Relaxed structures: TiNbCo4

In TiNbCo4, every Co atom was replaced by Ni, Cu, Ru or Rh. Each began in the structure of TiNbCo4, and the atoms and the lattice relaxed within its symmetry.

TiNbRh4 (F-43m), held on the lattice of TiNbCo4, relaxed in PBEsol (Quantum ESPRESSO):
{"group": "F-43m", "cell": {"a": 6.595}, "sites": [["Nb", "4c", 0.25, 0.25, 0.25], ["Rh", "16e", 0.1253, 0.1253, 0.6253], ["Ti", "4a", 0, 0, 0]]}
